Relaxed structures: BN

In BN, every B atom was replaced by Al or Ga. Each began in the structure of BN, and the atoms and the lattice relaxed within its symmetry.

AlN (P63/mmc), unstable to distortion according to a learned potential, relaxed in rVV10:
{"group": "P6_3/mmc", "cell": {"a": 3.13, "c": 7.425}, "sites": [["Al", "2b", 0, 0, 0.25], ["N", "2d", "1/3", "2/3", 0.75]]}

GaN (P63/mmc), unstable to distortion according to a learned potential, relaxed in rVV10:
{"group": "P6_3/mmc", "cell": {"a": 3.228, "c": 7.088}, "sites": [["Ga", "2b", 0, 0, 0.25], ["N", "2d", "1/3", "2/3", 0.75]]}
